RbNaLi2S2 (P4mm)

The starting structure is a calculated one from the Open Quantum Materials Database.

Method
r2SCAN: meta-GGA DFT (VASP), gave the structure
HSE06: hybrid DFT (VASP), at the r2SCAN geometry
PBEsol: plane-wave DFT (Quantum ESPRESSO), relaxed for itself
PBEsol+SOC: plane-wave DFT (GPAW), at the r2SCAN geometry

Computing times, on virtual CPUs of a shared Intel Xeon server
Method | k-points | One run
r2SCAN (VASP) | 6×6×3 | not given
PBEsol (Quantum ESPRESSO) | 6×6×3 | not given
PBEsol+SOC (GPAW) | 6×6×3 | 53 s on 2 CPUs
TASK (GPAW) | 6×6×3 | 39 s on 2 CPUs
r2SCAN+D3(BJ) (GPAW) | 6×6×3 | 52 s on 2 CPUs
HSE06 (VASP) | 3×3×2 | not given
HSE12 (VASP) | 3×3×2 | not given
HSE06+BSE (VASP) | 8×8×5 | not given
One run is the wall time to compute the 6-atom cell from scratch, at fixed geometry with those k-points, plus any analysis of its bands, orbitals and charges, which differs between methods. The time of a method with +BSE in its name includes its semilocal bands and screening, but not the run whose gap it borrows.

The formation energy's elemental references include the S8 molecule.

Structure
The crystal is tetragonal (P4mm). Its primitive cell in JSON:
{"lattice_angstrom": [[4.1385, 0.0, 0.0], [0.0, 4.1385, 0.0], [0.0, 0.0, 7.6596]], "species": ["Li", "Li", "Na", "S", "S", "Rb"], "fractional": [[0.5, 0.0, 0.6367], [0.0, 0.5, 0.6367], [0.5, 0.5, 0.3773], [0.0, 0.0, 0.4396], [0.5, 0.5, 0.7961], [0.0, 0.0, 0.0005]]}

Stability
At 0 K, r2SCAN finds no imaginary vibration at the zone centre.

Properties
Property | Method and value
Band gap (eV) | r2SCAN gives 2.88, HSE06 gives 3.33, PBEsol gives 2.35, PBEsol+SOC gives 2.24
Formation energy (eV/atom) | r2SCAN gives −1.382, PBEsol gives −1.210
Volume per atom (Å³) | r2SCAN gives 21.86, PBEsol gives 21.27
Mean static permittivity | PBEsol gives 8.7
Bulk modulus (GPa) | PBEsol gives 25
Harmonic-mean electron mass (m_e) | r2SCAN gives 0.399, PBEsol gives 0.340, PBEsol+SOC gives 0.339

In r2SCAN the valence edge is mainly S p; the conduction edge is mainly S s and Na s. TASK in the program GPAW disagrees on the band gap, giving 5.06 eV. Excitons were added by the Bethe-Salpeter equation (HSE06+BSE, in VASP), on r2SCAN bands moved rigidly to the gap of HSE06. The equation's k-mesh and limited bands can put its refractive index 5% off, or 10% near the absorption edge. HSE06's gap is often 1 to 3 eV too narrow in a wide-gap crystal, and about 1 eV in a thin film, which puts the excitons too low by as much, and an index up to 15% too high. In HSE06+BSE, the mean refractive index at 589 nm is 2.23.